Relaxed structures: InAl3P4

One point defect at a time was put into InAl3P4: P vacancy (site 3 of 4); In vacancy; Al-on-In antisite. The perfect cell has 32 atoms. Its lattice was held, and the atoms relaxed.

InAl3P4 (Pc), relaxed in HSE06:
{"group": "Pc", "cell": {"a": 7.558, "b": 6.82, "c": 7.567, "beta": 117.26}, "sites": [["Al", "2a", 0.0007, 0.0847, 0.9995], ["Al", "2a", 0.245, 0.4192, 0.7507], ["Al", "2a", 0.7549, 0.4188, 0.2495], ["In", "2a", 0.4993, 0.0885, 0.5003], ["P", "2a", 0.1739, 0.0908, 0.802], ["P", "2a", 0.4332, 0.4377, 0.57], ["P", "2a", 0.7065, 0.093, 0.3179], ["P", "2a", 0.9366, 0.4147, 0.0601]]}

A neutral P vacancy (site 3 of 4) in InAl3P4 (Pc), 32-atom cell, spin-polarized, relaxed in HSE06:
31
Lattice="4.0921 0 6.7263 -3.4664 6.82 6.7264 -3.4664 -6.82 6.7264" pbc="T T T"
P -0.175 0.647 4.588
Al -0.766 2.897 5.08
P -2.793 -4.002 6.306
P -2.838 2.767 6.332
In 0.272 -0.6 6.736
Al -3.392 -6.271 6.767
P -2.019 -0.624 7.878
P 2.109 0.614 8.03
Al -2.521 -2.858 8.392
Al 1.373 2.862 8.39
Al -2.413 4.002 8.36
P -0.734 -3.871 9.631
P -0.677 2.962 9.616
P -4.542 -2.799 9.688
P -4.456 3.973 9.666
Al 2.353 -0.587 10.05
In -1.509 0.6 10.015
In -1.457 -6.283 10.062
Al -5.254 -0.577 10.245
P 0.311 -0.687 11.253
P -3.599 0.604 11.406
Al -0.409 -2.899 11.777
Al -4.219 2.827 11.774
Al -0.378 3.927 11.778
P -2.426 -2.883 13.026
P -2.424 3.794 13.022
Al 0.451 0.489 13.281
In -2.539 -0.301 13.666
P -5.112 -0.628 14.579
Al -2.148 2.927 15.215
P -3.169 -0.639 18.205

A neutral P vacancy (site 3 of 4) in InAl3P4 (Pc), 32-atom cell, spin-polarized, relaxed in PBEsol:
31
Lattice="4.0912 0 6.71 -3.4639 6.8028 6.709 -3.4639 -6.8028 6.709" pbc="T T T"
P -0.187 0.649 4.592
Al -0.774 2.905 5.065
P -2.788 -3.988 6.288
P -2.842 2.771 6.326
Al -3.383 -6.255 6.735
In 0.276 -0.615 6.729
P -2.019 -0.626 7.868
P 2.115 0.607 8.006
Al -2.517 -2.865 8.38
Al 1.382 2.852 8.367
Al -2.406 4 8.352
P -0.712 -3.872 9.597
P -0.668 2.954 9.592
P -4.45 3.967 9.646
P -4.543 -2.774 9.659
In -1.475 -6.26 10.049
Al 2.345 -0.585 10.033
In -1.519 0.608 9.999
P 0.294 -0.679 11.241
P -3.614 0.595 11.374
Al -0.41 -2.901 11.745
Al -4.205 2.826 11.749
Al -0.385 3.927 11.747
P -2.429 -2.874 12.99
P -2.411 3.766 13.013
Al 0.465 0.503 13.261
In -2.56 -0.303 13.621
P -5.095 -0.618 14.54
Al -2.094 2.814 15.185
Al -1.175 -0.515 16.839
P -3.159 -0.63 18.134

A neutral P vacancy (site 3 of 4) in InAl3P4 (Pc), 32-atom cell, spin-polarized, relaxed in r2SCAN:
31
Lattice="4.0973 0 6.7257 -3.4768 6.8189 6.7295 -3.4768 -6.8189 6.7295" pbc="T T T"
P -0.181 0.647 4.59
Al -0.765 2.9 5.082
P -2.801 -4.001 6.304
P -2.843 2.773 6.331
In 0.273 -0.602 6.739
Al -3.406 -6.268 6.771
P -2.023 -0.627 7.88
P 2.111 0.617 8.032
Al -2.531 -2.86 8.394
Al 1.368 2.863 8.389
Al -2.427 4.001 8.366
P -0.74 -3.868 9.63
P -0.683 2.965 9.617
P -4.555 -2.802 9.689
P -4.477 3.967 9.663
In -1.518 0.601 10.02
In -1.471 -6.279 10.067
Al 2.351 -0.59 10.051
Al -5.268 -0.586 10.262
P 0.308 -0.689 11.255
P -3.612 0.603 11.411
Al -0.418 -2.899 11.779
Al -4.235 2.828 11.774
Al -0.389 3.927 11.78
P -2.436 -2.876 13.029
P -2.435 3.791 13.023
Al 0.47 0.493 13.275
In -2.551 -0.282 13.692
P -5.137 -0.628 14.586
Al -2.164 2.902 15.212
P -3.183 -0.638 18.21

A neutral In vacancy in InAl3P4 (Pc), 32-atom cell, spin-polarized, relaxed in HSE06 (doubtful: the cell, or its vacuum, may be too small for this result):
31
Lattice="4.0921 0 6.7263 -3.4664 6.82 6.7264 -3.4664 -6.82 6.7264" pbc="T T T"
P -0.093 0.631 4.588
Al -0.772 2.828 5.081
P -2.809 -4.018 6.321
P -2.781 2.839 6.361
In 0.408 -0.692 6.675
Al -3.378 -6.321 6.79
Al -3.401 0.601 6.841
P -1.786 -0.695 7.917
P 2.1 0.614 8.048
Al -2.455 -2.885 8.401
Al 1.328 2.832 8.423
Al -2.439 4.144 8.37
P -0.718 2.989 9.614
P -0.685 -3.854 9.668
P -4.502 -2.94 9.682
P -4.506 4.2 9.678
In -1.42 -6.303 9.902
In -1.438 0.595 10.041
Al 2.274 -0.455 10.16
P -3.913 0.856 10.594
P 0.255 -0.561 11.524
Al -4.314 2.933 11.69
Al -0.386 -2.845 11.802
Al -0.401 3.876 11.79
P -2.432 -3.027 13.005
P -2.439 3.669 12.995
P -5.008 -0.633 14.41
Al -2.073 2.941 15.245
P -0.939 0.827 15.345
Al -1.333 -0.868 16.958
P -3.272 -0.673 18.223

A neutral In vacancy in InAl3P4 (Pc), 32-atom cell, spin-polarized, relaxed in PBEsol (doubtful: the cell, or its vacuum, may be too small for this result):
31
Lattice="4.0912 0 6.71 -3.4639 6.8028 6.709 -3.4639 -6.8028 6.709" pbc="T T T"
P -0.073 0.631 4.576
Al -0.715 2.845 5.1
P -2.828 -4 6.296
P -2.765 2.819 6.334
Al -3.373 -6.297 6.743
In 0.424 -0.708 6.652
Al -3.395 0.591 6.819
P -1.773 -0.702 7.893
P 2.111 0.615 8.009
Al 1.324 2.847 8.335
Al -2.456 -2.888 8.383
Al -2.432 4.085 8.353
P -0.702 2.961 9.583
P -4.493 4.2 9.647
P -0.686 -3.838 9.662
P -4.497 -2.974 9.651
In -1.395 -6.281 9.886
In -1.434 0.579 10.022
Al 2.275 -0.434 10.131
P -3.909 0.842 10.576
P 0.268 -0.571 11.49
P 0.199 6.113 11.462
Al -4.322 2.929 11.657
Al -0.464 -2.825 11.817
Al -0.397 3.842 11.759
P -2.516 -2.805 13.02
P -2.438 3.636 12.963
P -5.007 -0.655 14.38
Al -2.07 2.933 15.219
P -0.936 0.816 15.307
Al -1.322 -0.901 16.905

A neutral In vacancy in InAl3P4 (Pc), 32-atom cell, spin-polarized, relaxed in r2SCAN (doubtful: the cell, or its vacuum, may be too small for this result):
31
Lattice="4.0973 0 6.7257 -3.4768 6.8189 6.7295 -3.4768 -6.8189 6.7295" pbc="T T T"
P -0.093 0.634 4.589
Al -0.761 2.836 5.091
P -2.82 -4.013 6.319
P -2.784 2.834 6.359
In 0.406 -0.696 6.677
Al -3.392 -6.313 6.78
Al -3.411 0.598 6.843
P -1.794 -0.699 7.918
P 2.104 0.618 8.043
Al -2.467 -2.887 8.406
Al 1.324 2.84 8.407
Al -2.445 4.13 8.373
P -0.719 2.984 9.615
P -0.689 -3.847 9.673
P -4.517 -2.948 9.684
P -4.517 4.2 9.679
In -1.42 -6.297 9.914
In -1.448 0.589 10.049
Al 2.278 -0.451 10.158
P -3.928 0.847 10.606
P 0.258 -0.563 11.524
Al -4.33 2.931 11.694
Al -0.412 -2.839 11.816
Al -0.408 3.867 11.793
P -2.46 -2.976 13.018
P -2.449 3.656 12.998
P -5.039 -0.632 14.424
P -0.952 0.82 15.345
Al -2.086 2.939 15.252
Al -1.341 -0.875 16.955
P -3.279 -0.682 18.225

A neutral Al-on-In antisite in InAl3P4 (Pc), 32-atom cell, relaxed in HSE06:
32
Lattice="4.0921 0 6.7263 -3.4664 6.82 6.7264 -3.4664 -6.82 6.7264" pbc="T T T"
Al -1.729 -0.575 3.363
P -0.127 0.647 4.581
Al -0.744 2.877 5.057
P -2.788 -3.986 6.316
P -2.786 2.815 6.324
Al -3.439 -6.25 6.725
In 0.316 -0.593 6.727
P -1.893 -0.622 7.961
P 2.11 0.63 8.047
Al -2.479 -2.855 8.409
Al 1.372 2.879 8.395
Al -2.454 3.975 8.395
P -0.674 -3.829 9.63
P -0.677 2.967 9.625
P -4.51 -2.83 9.685
P -4.494 3.976 9.673
In -1.398 -6.226 10.058
In -1.436 0.591 10.119
P 0.371 -0.62 11.416
P -3.608 0.567 11.421
Al -0.384 -2.84 11.783
Al -4.209 2.833 11.778
Al -0.36 3.957 11.768
P -2.451 -2.847 13.011
P -2.413 3.839 12.986
Al -3.155 -0.593 13.449
Al 0.585 0.567 13.46
P -5.231 -0.637 14.608
P -1.47 0.554 14.731
Al -2.095 2.838 15.123
Al -1.115 -0.585 16.821
P -3.109 -0.624 18.147

A neutral Al-on-In antisite in InAl3P4 (Pc), 32-atom cell, relaxed in PBEsol:
32
Lattice="4.0912 0 6.71 -3.4639 6.8028 6.709 -3.4639 -6.8028 6.709" pbc="T T T"
Al -1.729 -0.576 3.353
P -0.125 0.644 4.569
Al -0.744 2.87 5.048
P -2.787 -3.974 6.299
P -2.785 2.81 6.308
Al -3.436 -6.233 6.707
In 0.317 -0.593 6.713
P -1.889 -0.619 7.942
P 2.111 0.626 8.024
Al -2.478 -2.85 8.39
Al 1.372 2.87 8.373
Al -2.454 3.964 8.376
P -0.671 -3.819 9.605
P -0.674 2.959 9.599
P -4.491 3.965 9.649
P -4.507 -2.826 9.66
In -1.397 -6.21 10.034
In -1.435 0.591 10.096
P 0.372 -0.618 11.386
P -3.604 0.566 11.392
Al -4.208 2.829 11.75
Al -0.358 3.948 11.738
Al -0.384 -2.834 11.754
P -2.449 -2.841 12.977
P -2.409 3.829 12.951
Al -3.15 -0.592 13.417
Al 0.586 0.568 13.427
P -5.226 -0.635 14.571
P -1.466 0.553 14.692
Al -2.091 2.831 15.085
Al -1.111 -0.584 16.776
P -3.104 -0.62 18.097

A neutral Al-on-In antisite in InAl3P4 (Pc), 32-atom cell, relaxed in r2SCAN:
32
Lattice="4.0973 0 6.7257 -3.4768 6.8189 6.7295 -3.4768 -6.8189 6.7295" pbc="T T T"
Al -1.736 -0.576 3.366
P -0.13 0.647 4.58
Al -0.748 2.876 5.059
P -2.796 -3.986 6.317
P -2.794 2.815 6.325
Al -3.451 -6.249 6.73
In 0.313 -0.593 6.73
P -1.902 -0.623 7.961
P 2.112 0.631 8.048
Al -2.489 -2.855 8.412
Al 1.37 2.88 8.397
Al -2.464 3.974 8.398
P -0.679 -3.826 9.632
P -0.681 2.97 9.626
P -4.523 -2.83 9.688
P -4.506 3.975 9.676
In -1.406 -6.226 10.063
In -1.444 0.591 10.122
P 0.368 -0.621 11.419
P -3.62 0.567 11.424
Al -0.391 -2.839 11.786
Al -4.224 2.832 11.783
Al -0.367 3.956 11.772
P -2.462 -2.847 13.014
P -2.422 3.835 12.988
Al -3.17 -0.592 13.454
Al 0.578 0.568 13.464
P -5.249 -0.638 14.611
P -1.48 0.554 14.734
Al -2.109 2.838 15.129
Al -1.127 -0.585 16.826
P -3.122 -0.625 18.153
